Relaxed structures: CaMgLa2

One point defect at a time was put into CaMgLa2: Ca-on-Mg antisite; La-on-Ca antisite; O interstitial. The perfect cell has 32 atoms. Its lattice was held, and the atoms relaxed.

CaMgLa2 (P4mm), relaxed in PBEsol:
{"group": "P4mm", "cell": {"a": 3.666, "c": 9.798}, "sites": [["Ca", "1a", 0, 0, 0.004], ["La", "1a", 0, 0, 0.5459], ["La", "1b", 0.5, 0.5, 0.2953], ["Mg", "1b", 0.5, 0.5, 0.7768]]}

A neutral Ca-on-Mg antisite in CaMgLa2 (P4mm), 32-atom cell, relaxed in r2SCAN:
{"group": "I4mm", "cell": {"a": 10.629, "c": 19.987}, "sites": [["Ca", "2a", 0, 0, 0.1155], ["Ca", "8d", 0, 0.2457, 0.5012], ["Ca", "8d", 0, 0.2556, 0.9962], ["La", "2a", 0, 0, 0.342], ["La", "2a", 0, 0, 0.8456], ["La", "4b", 0, 0.5, 0.3589], ["La", "8c", 0.2487, 0.2487, 0.854], ["La", "8d", 0, 0.255, 0.7246], ["La", "8d", 0, 0.263, 0.2278], ["Mg", "2a", 0, 0, 0.616], ["Mg", "4b", 0, 0.5, 0.1077], ["Mg", "8c", 0.2474, 0.2474, 0.1112]]}

A neutral Ca-on-Mg antisite in CaMgLa2 (P4mm), 32-atom cell, relaxed in PBEsol:
{"group": "I4mm", "cell": {"a": 10.368, "c": 19.597}, "sites": [["Ca", "2a", 0, 0, 0.1121], ["Ca", "8d", 0, 0.2475, 0.4983], ["Ca", "8d", 0, 0.2571, 0.9933], ["La", "2a", 0, 0, 0.3492], ["La", "2a", 0, 0, 0.8514], ["La", "4b", 0, 0.5, 0.3544], ["La", "8c", 0.2497, 0.2497, 0.8529], ["La", "8d", 0, 0.2512, 0.7276], ["La", "8d", 0, 0.2572, 0.2304], ["Mg", "2a", 0, 0, 0.6134], ["Mg", "4b", 0, 0.5, 0.1104], ["Mg", "8c", 0.2482, 0.2482, 0.1117]]}

A neutral La-on-Ca antisite in CaMgLa2 (P4mm), 32-atom cell, relaxed in r2SCAN:
{"group": "I4mm", "cell": {"a": 10.629, "c": 19.987}, "sites": [["Ca", "2a", 0, 0, 0.4861], ["Ca", "4b", 0, 0.5, 0.0132], ["Ca", "8c", 0.2498, 0.2498, 0.0014], ["La", "2a", 0, 0, 0.2424], ["La", "2a", 0, 0, 0.7432], ["La", "2a", 0, 0, 0.9783], ["La", "4b", 0, 0.5, 0.2127], ["La", "8c", 0.2498, 0.2498, 0.2219], ["La", "8d", 0, 0.2617, 0.8561], ["La", "8d", 0, 0.2662, 0.3528], ["Mg", "8d", 0, 0.2244, 0.1091], ["Mg", "8d", 0, 0.2261, 0.6115]]}

A neutral La-on-Ca antisite in CaMgLa2 (P4mm), 32-atom cell, relaxed in PBEsol:
{"group": "I4mm", "cell": {"a": 10.368, "c": 19.597}, "sites": [["Ca", "2a", 0, 0, 0.4875], ["Ca", "4b", 0, 0.5, 0.0083], ["Ca", "8c", 0.2494, 0.2494, 0.9983], ["La", "2a", 0, 0, 0.2399], ["La", "2a", 0, 0, 0.7397], ["La", "2a", 0, 0, 0.9784], ["La", "4b", 0, 0.5, 0.2177], ["La", "8c", 0.2497, 0.2497, 0.2258], ["La", "8d", 0, 0.2573, 0.8556], ["La", "8d", 0, 0.2623, 0.3524], ["Mg", "8d", 0, 0.2295, 0.1097], ["Mg", "8d", 0, 0.2324, 0.6119]]}

A neutral O interstitial in CaMgLa2 (P4mm), 32-atom cell, relaxed in r2SCAN:
{"group": "I4mm", "cell": {"a": 10.629, "c": 19.987}, "sites": [["Ca", "2a", 0, 0, 0.2335], ["Ca", "2a", 0, 0, 0.7379], ["Ca", "4b", 0, 0.5, 0.2608], ["Ca", "8c", 0.248, 0.248, 0.7519], ["La", "2a", 0, 0, 0.4893], ["La", "2a", 0, 0, 0.989], ["La", "4b", 0, 0.5, 0.4632], ["La", "8c", 0.2493, 0.2493, 0.4722], ["La", "8d", 0, 0.2463, 0.1063], ["La", "8d", 0, 0.2623, 0.602], ["Mg", "8d", 0, 0.2276, 0.3596], ["Mg", "8d", 0, 0.2296, 0.8608], ["O", "2a", 0, 0, 0.1158]]}

A neutral O interstitial in CaMgLa2 (P4mm), 32-atom cell, relaxed in PBEsol:
{"group": "I4mm", "cell": {"a": 10.368, "c": 19.597}, "sites": [["Ca", "2a", 0, 0, 0.2341], ["Ca", "2a", 0, 0, 0.7395], ["Ca", "4b", 0, 0.5, 0.2555], ["Ca", "8c", 0.2479, 0.2479, 0.749], ["La", "2a", 0, 0, 0.4865], ["La", "2a", 0, 0, 0.987], ["La", "4b", 0, 0.5, 0.4695], ["La", "8c", 0.2492, 0.2492, 0.4756], ["La", "8d", 0, 0.2475, 0.1053], ["La", "8d", 0, 0.2573, 0.6017], ["Mg", "8d", 0, 0.2345, 0.3601], ["Mg", "8d", 0, 0.237, 0.8616], ["O", "2a", 0, 0, 0.1147]]}
